Relaxed structures: AlSb

Biaxial strain was applied to AlSb in the (110) plane. Positive strain is tensile. The atoms and the rest of the lattice relaxed, so that the only stress is the imposed one.

AlSb (F-43m), relaxed in AM05 (Quantum ESPRESSO):
{"group": "F-43m", "cell": {"a": 6.167}, "sites": [["Al", "4a", 0, 0, 0], ["Sb", "4d", 0.25, 0.25, 0.75]]}

AlSb (F-43m), -1.5% biaxial strain in the (110) plane, relaxed in r2SCAN (our DFT code):
{"group": "Imm2", "cell": {"a": 4.303, "b": 4.41, "c": 6.085}, "sites": [["Al", "2a", 0, 0, 0.0019], ["Sb", "2b", 0, 0.5, 0.2481]]}

AlSb (F-43m), -1.5% biaxial strain in the (110) plane, relaxed in AM05 (Quantum ESPRESSO):
{"group": "Imm2", "cell": {"a": 4.295, "b": 4.404, "c": 6.074}, "sites": [["Al", "2a", 0, 0, 0.002], ["Sb", "2b", 0, 0.5, 0.248]]}

AlSb (F-43m), -0.75% biaxial strain in the (110) plane, relaxed in r2SCAN (our DFT code):
{"group": "Imm2", "cell": {"a": 4.335, "b": 4.388, "c": 6.131}, "sites": [["Al", "2a", 0, 0, 0.0009], ["Sb", "2b", 0, 0.5, 0.2491]]}

AlSb (F-43m), -0.75% biaxial strain in the (110) plane, relaxed in PBEsol (VASP):
{"group": "Imm2", "cell": {"a": 4.329, "b": 4.384, "c": 6.122}, "sites": [["Al", "2a", 0, 0, 0.001], ["Sb", "2b", 0, 0.5, 0.249]]}

AlSb (F-43m), -0.75% biaxial strain in the (110) plane, relaxed in AM05 (Quantum ESPRESSO):
{"group": "Imm2", "cell": {"a": 4.328, "b": 4.382, "c": 6.12}, "sites": [["Al", "2a", 0, 0, 0.001], ["Sb", "2b", 0, 0.5, 0.249]]}

AlSb (F-43m), +0.75% biaxial strain in the (110) plane, relaxed in r2SCAN (our DFT code):
{"group": "Imm2", "cell": {"a": 4.349, "b": 4.401, "c": 6.224}, "sites": [["Al", "2a", 0, 0, 0.0008], ["Sb", "2b", 0, 0.5, 0.2492]]}

AlSb (F-43m), +0.75% biaxial strain in the (110) plane, relaxed in PBEsol (VASP):
{"group": "Imm2", "cell": {"a": 4.341, "b": 4.394, "c": 6.215}, "sites": [["Al", "2a", 0, 0, 0.0009], ["Sb", "2b", 0, 0.5, 0.2491]]}

AlSb (F-43m), +0.75% biaxial strain in the (110) plane, relaxed in AM05 (Quantum ESPRESSO):
{"group": "Imm2", "cell": {"a": 4.342, "b": 4.393, "c": 6.213}, "sites": [["Al", "2a", 0, 0, 0.0009], ["Sb", "2b", 0, 0.5, 0.2491]]}

AlSb (F-43m), +1.5% biaxial strain in the (110) plane, relaxed in r2SCAN (our DFT code):
{"group": "Imm2", "cell": {"a": 4.332, "b": 4.434, "c": 6.27}, "sites": [["Al", "2a", 0, 0, 0.0016], ["Sb", "2b", 0, 0.5, 0.2484]]}

AlSb (F-43m), +1.5% biaxial strain in the (110) plane, relaxed in AM05 (Quantum ESPRESSO):
{"group": "Imm2", "cell": {"a": 4.324, "b": 4.426, "c": 6.259}, "sites": [["Al", "2a", 0, 0, 0.0017], ["Sb", "2b", 0, 0.5, 0.2483]]}

AlSb (F-43m), +1.5% biaxial strain in the (110) plane, other dimensions held, relaxed in r2SCAN (our DFT code):
{"group": "Imm2", "cell": {"a": 4.368, "b": 4.434, "c": 6.27}, "sites": [["Al", "2a", 0, 0, 0.001], ["Sb", "2b", 0, 0.5, 0.249]]}

AlSb (F-43m), +1.5% biaxial strain in the (110) plane, other dimensions held, relaxed in PBEsol (VASP):
{"group": "Imm2", "cell": {"a": 4.362, "b": 4.427, "c": 6.261}, "sites": [["Al", "2a", 0, 0, 0.0011], ["Sb", "2b", 0, 0.5, 0.2489]]}

AlSb (F-43m), +1.5% biaxial strain in the (110) plane, other dimensions held, relaxed in AM05 (Quantum ESPRESSO):
{"group": "Imm2", "cell": {"a": 4.361, "b": 4.426, "c": 6.259}, "sites": [["Al", "2a", 0, 0, 0.001], ["Sb", "2b", 0, 0.5, 0.249]]}
